Relaxed structures: Sc2GeSe

The Ge and Se atoms of Sc2GeSe were arranged in different patterns on the sites that they share. All patterns used one cell of 16 atoms with 8 of these sites, and the atoms and the lattice relaxed.

Sc2GeSe (Pmmn), relaxed in r2SCAN (VASP):
{"group": "Pmmn", "origin": 2, "cell": {"a": 3.872, "b": 5.499, "c": 7.865}, "sites": [["Ge", "2b", 0.25, 0.75, 0.1257], ["Sc", "2a", 0.25, 0.25, 0.1189], ["Sc", "2a", 0.25, 0.25, 0.6399], ["Se", "2b", 0.25, 0.75, 0.6192]]}

Sc2GeSe (Pmmn), relaxed in PBEsol (VASP):
{"group": "Pmmn", "origin": 2, "cell": {"a": 3.799, "b": 5.431, "c": 7.78}, "sites": [["Ge", "2b", 0.25, 0.75, 0.1244], ["Sc", "2a", 0.25, 0.25, 0.123], ["Sc", "2a", 0.25, 0.25, 0.6358], ["Se", "2b", 0.25, 0.75, 0.6198]]}

Sc2GeSe (Pmmm), relaxed in r2SCAN (VASP):
{"group": "Pmmm", "cell": {"a": 3.889, "b": 3.892, "c": 5.474}, "sites": [["Ge", "1c", 0, 0, 0.5], ["Sc", "1a", 0, 0, 0], ["Sc", "1h", 0.5, 0.5, 0.5], ["Se", "1f", 0.5, 0.5, 0]]}

Sc2GeSe (Pmmm), relaxed in PBEsol (VASP):
{"group": "Pmmm", "cell": {"a": 3.834, "b": 3.846, "c": 5.413}, "sites": [["Ge", "1d", 0.5, 0, 0.5], ["Sc", "1b", 0.5, 0, 0], ["Sc", "1g", 0, 0.5, 0.5], ["Se", "1e", 0, 0.5, 0]]}

Sc2GeSe (C2/c), relaxed in r2SCAN (VASP):
{"group": "C2/c", "cell": {"a": 7.8, "b": 15.531, "c": 6.728, "beta": 124.88}, "sites": [["Ge", "4e", 0, 0.3103, 0.75], ["Ge", "4e", 0, 0.4352, 0.25], ["Sc", "8f", 0.2346, 0.4374, 0.7398], ["Sc", "8f", 0.2449, 0.3124, 0.2399], ["Se", "4e", 0, 0.0603, 0.75], ["Se", "4e", 0, 0.1852, 0.25]]}

Sc2GeSe (C2/c), relaxed in PBEsol (VASP):
{"group": "C2/c", "cell": {"a": 7.696, "b": 15.326, "c": 6.628, "beta": 124.81}, "sites": [["Ge", "4e", 0, 0.0644, 0.75], ["Ge", "4e", 0, 0.1893, 0.25], ["Sc", "8f", 0.2397, 0.0626, 0.2435], ["Sc", "8f", 0.2469, 0.1876, 0.7437], ["Se", "4e", 0, 0.3144, 0.75], ["Se", "4e", 0, 0.4393, 0.25]]}

Sc2GeSe (Fmmm), relaxed in r2SCAN (VASP):
{"group": "Fmmm", "cell": {"a": 7.783, "b": 11.013, "c": 15.624}, "sites": [["Ge", "8f", 0.25, 0.25, 0.25], ["Ge", "8i", 0, 0, 0.126], ["Sc", "8d", 0.25, 0, 0.25], ["Sc", "8g", 0.2351, 0, 0], ["Sc", "16m", 0, 0.2456, 0.13], ["Se", "8e", 0.25, 0.25, 0], ["Se", "8i", 0, 0, 0.3797]]}

Sc2GeSe (Fmmm), relaxed in PBEsol (VASP):
{"group": "Fmmm", "cell": {"a": 7.664, "b": 10.87, "c": 15.423}, "sites": [["Ge", "8f", 0.25, 0.25, 0.25], ["Ge", "8i", 0, 0, 0.1262], ["Sc", "8d", 0.25, 0, 0.25], ["Sc", "8g", 0.2385, 0, 0], ["Sc", "16m", 0, 0.2472, 0.1281], ["Se", "8e", 0.25, 0.25, 0], ["Se", "8i", 0, 0, 0.3788]]}
